Relaxed structures: VSn2Se6

Shear strain was applied to VSn2Se6 between [11-20] and [0001]. The strain is the decrease of the right angle between them, in hundredths of a radian. Indices refer to the conventional cell of the ordered crystal (P-3m1). Only the atoms relaxed in the strained cells.

VSn2Se6 (P-3m1), +1.12% shear strain between [11-20] and [0001], spin-polarized, relaxed in PBE+D3(BJ) (VASP):
{"group": "P-1", "cell": {"a": 3.731, "b": 3.731, "c": 17.47, "alpha": 90.32, "beta": 90.32, "gamma": 120.0}, "sites": [["Se", "2i", 0.3363, 0.6696, 0.2694], ["Se", "2i", 0.3371, 0.6704, 0.5789], ["Se", "2i", 0.3373, 0.6707, 0.9176], ["Sn", "2i", 0.0005, 0.0005, 0.8241], ["V", "1b", 0, 0, 0.5]]}

VSn2Se6 (P-3m1), +2.25% shear strain between [11-20] and [0001], spin-polarized, relaxed in PBE+D3(BJ) (VASP):
{"group": "P-1", "cell": {"a": 3.731, "b": 3.731, "c": 17.471, "alpha": 90.64, "beta": 90.64, "gamma": 120.0}, "sites": [["Se", "2i", 0.3392, 0.6724, 0.2694], ["Se", "2i", 0.3409, 0.6741, 0.5789], ["Se", "2i", 0.3417, 0.6749, 0.9176], ["Sn", "2i", 0.0012, 0.0012, 0.8241], ["V", "1b", 0, 0, 0.5]]}

VSn2Se6 (P-3m1), +3.38% shear strain between [11-20] and [0001], spin-polarized, relaxed in PBE+D3(BJ) (VASP):
{"group": "P-1", "cell": {"a": 3.731, "b": 3.731, "c": 17.472, "alpha": 90.97, "beta": 90.97, "gamma": 119.99}, "sites": [["Se", "2i", 0.3421, 0.6751, 0.2694], ["Se", "2i", 0.3448, 0.6778, 0.5789], ["Se", "2i", 0.3462, 0.6791, 0.9176], ["Sn", "2i", 0.002, 0.002, 0.8241], ["V", "1b", 0, 0, 0.5]]}
